Relaxed structures: Ti4MnSe8

Films of Ti4MnSe8 with (001) faces were cut to different thicknesses. Each has the bulk's composition, and bare surfaces. Indices refer to the conventional cell of the ordered crystal (F-43m). The in-plane lattice was held at the bulk's, and all atoms relaxed.

Ti4MnSe8 (F-43m), spin-polarized, relaxed in r2SCAN:
{"group": "F-43m", "cell": {"a": 10.574}, "sites": [["Mn", "4a", 0, 0, 0], ["Se", "16e", 0.1233, 0.1233, 0.6233], ["Se", "16e", 0.1345, 0.1345, 0.1345], ["Ti", "16e", 0.1157, 0.1157, 0.3843]]}

The (001) surface of Ti4MnSe8 (F-43m), 5.2 Å film, spin-polarized, relaxed in PBEsol:
13
Lattice="7.3298 0 0 0 7.3298 0 0 0 15.7683" pbc="T T F"
Se 0 1.708 6.431
Se 3.665 1.7 6.383
Se 0 5.622 6.431
Se 3.665 5.63 6.383
Ti 1.897 0 6.938
Ti 5.433 0 6.938
Mn 3.665 3.665 7.884
Ti 0 1.897 8.831
Ti 0 5.433 8.831
Se 1.708 0 9.338
Se 5.622 0 9.338
Se 1.7 3.665 9.385
Se 5.63 3.665 9.385

The (001) surface of Ti4MnSe8 (F-43m), 5.2 Å film, spin-polarized, relaxed in r2SCAN:
13
Lattice="7.4779 0 0 0 7.4779 0 0 0 15.7683" pbc="T T F"
Se 0 1.698 6.428
Se 3.739 1.699 6.379
Se 0 5.78 6.428
Se 3.739 5.779 6.379
Ti 1.937 0 6.926
Ti 5.541 0 6.926
Mn 3.739 3.739 7.884
Ti 0 1.937 8.842
Ti 0 5.541 8.842
Se 1.698 0 9.34
Se 5.78 0 9.34
Se 1.699 3.739 9.389
Se 5.779 3.739 9.389

The (001) surface of Ti4MnSe8 (F-43m), 10.4 Å film, spin-polarized, relaxed in PBEsol:
26
Lattice="7.3298 0 0 0 7.3298 0 0 0 20.9512" pbc="T T F"
Se 3.665 1.573 6.289
Se 3.665 5.757 6.289
Se 0 1.737 6.702
Se 0 5.593 6.702
Ti 1.776 0 7.081
Ti 5.554 0 7.081
Mn 3.665 3.665 7.481
Se 1.798 3.665 9.128
Se 5.532 3.665 9.128
Ti 0 1.873 9.297
Ti 0 5.457 9.297
Se 1.805 0 9.447
Se 5.525 0 9.447
Se 3.665 1.86 11.505
Se 3.665 5.47 11.505
Ti 1.792 3.665 11.655
Ti 5.538 3.665 11.655
Se 0 1.867 11.824
Se 0 5.463 11.824
Mn 0 0 13.471
Ti 3.665 1.889 13.871
Ti 3.665 5.441 13.871
Se 1.928 3.665 14.249
Se 5.402 3.665 14.249
Se 2.092 0 14.662
Se 5.238 0 14.662

The (001) surface of Ti4MnSe8 (F-43m), 10.4 Å film, spin-polarized, relaxed in r2SCAN (doubtful):
26
Lattice="7.4779 0 0 0 7.4779 0 0 0 20.9512" pbc="T T F"
Se 3.739 1.606 6.235
Se 3.739 5.872 6.235
Se 0 1.733 6.598
Se 0 5.745 6.598
Ti 1.83 0 6.954
Ti 5.648 0 6.954
Mn 3.739 3.739 7.491
Ti 0 1.874 9.211
Se 1.795 3.739 9.153
Se 5.682 3.739 9.153
Ti 0 5.604 9.211
Se 1.828 0 9.333
Se 5.65 0 9.333
Se 3.739 1.911 11.618
Se 3.739 5.567 11.618
Ti 1.865 3.739 11.74
Ti 5.613 3.739 11.74
Se 0 1.944 11.798
Se 0 5.534 11.798
Mn 0 0 13.46
Ti 3.739 1.909 13.997
Ti 3.739 5.569 13.997
Se 2.006 3.739 14.354
Se 5.472 3.739 14.354
Se 2.133 0 14.716
Se 5.345 0 14.716

The (001) surface of Ti4MnSe8 (F-43m), 15.5 Å film, spin-polarized, relaxed in PBEsol:
39
Lattice="7.3298 0 0 0 7.3298 0 0 0 26.1341" pbc="T T F"
Se 3.665 1.593 6.308
Se 3.665 5.737 6.308
Se 0 1.736 6.685
Se 0 5.594 6.685
Ti 1.793 0 7.063
Ti 5.537 0 7.063
Mn 3.665 3.665 7.563
Ti 0 1.874 9.245
Se 1.814 3.665 9.222
Se 5.516 3.665 9.222
Ti 0 5.456 9.245
Se 1.804 0 9.432
Se 5.525 0 9.432
Se 3.665 1.782 11.767
Se 0 2.001 11.763
Se 0 5.329 11.763
Se 3.665 5.548 11.767
Ti 2.033 3.665 11.864
Ti 5.297 3.665 11.864
Mn 0 0 13.067
Ti 3.665 2.033 14.27
Ti 3.665 5.297 14.27
Se 2.001 0 14.371
Se 5.329 0 14.371
Se 1.782 3.665 14.367
Se 5.548 3.665 14.367
Se 0 1.804 16.702
Se 0 5.525 16.702
Ti 1.874 0 16.889
Ti 5.456 0 16.889
Se 3.665 1.814 16.912
Se 3.665 5.516 16.912
Mn 3.665 3.665 18.571
Ti 0 1.793 19.071
Ti 0 5.537 19.071
Se 1.736 0 19.449
Se 5.594 0 19.449
Se 1.593 3.665 19.826
Se 5.737 3.665 19.826

The (001) surface of Ti4MnSe8 (F-43m), 15.5 Å film, spin-polarized, relaxed in r2SCAN (doubtful):
39
Lattice="7.4779 0 0 0 7.4779 0 0 0 26.1341" pbc="T T F"
Se 3.739 1.624 6.193
Se 3.739 5.853 6.193
Se 0 1.713 6.511
Se 0 5.765 6.511
Ti 1.856 0 6.886
Ti 5.622 0 6.886
Mn 3.739 3.739 7.501
Ti 0 1.864 9.079
Ti 0 5.614 9.079
Se 1.804 3.739 9.154
Se 5.674 3.739 9.154
Se 1.823 0 9.275
Se 5.655 0 9.275
Se 0 2.04 11.672
Se 0 5.438 11.672
Se 3.739 1.867 11.789
Ti 2.05 3.739 11.818
Ti 5.428 3.739 11.818
Se 3.739 5.611 11.789
Mn 0 0 13.067
Ti 3.739 2.05 14.316
Se 1.867 3.739 14.345
Se 5.611 3.739 14.345
Ti 3.739 5.428 14.316
Se 2.04 0 14.462
Se 5.438 0 14.462
Se 0 1.823 16.859
Se 0 5.655 16.859
Se 3.739 1.804 16.98
Se 3.739 5.674 16.98
Ti 1.864 0 17.055
Ti 5.614 0 17.055
Mn 3.739 3.739 18.633
Ti 0 1.856 19.248
Ti 0 5.622 19.248
Se 1.713 0 19.623
Se 5.765 0 19.623
Se 1.624 3.739 19.942
Se 5.853 3.739 19.942
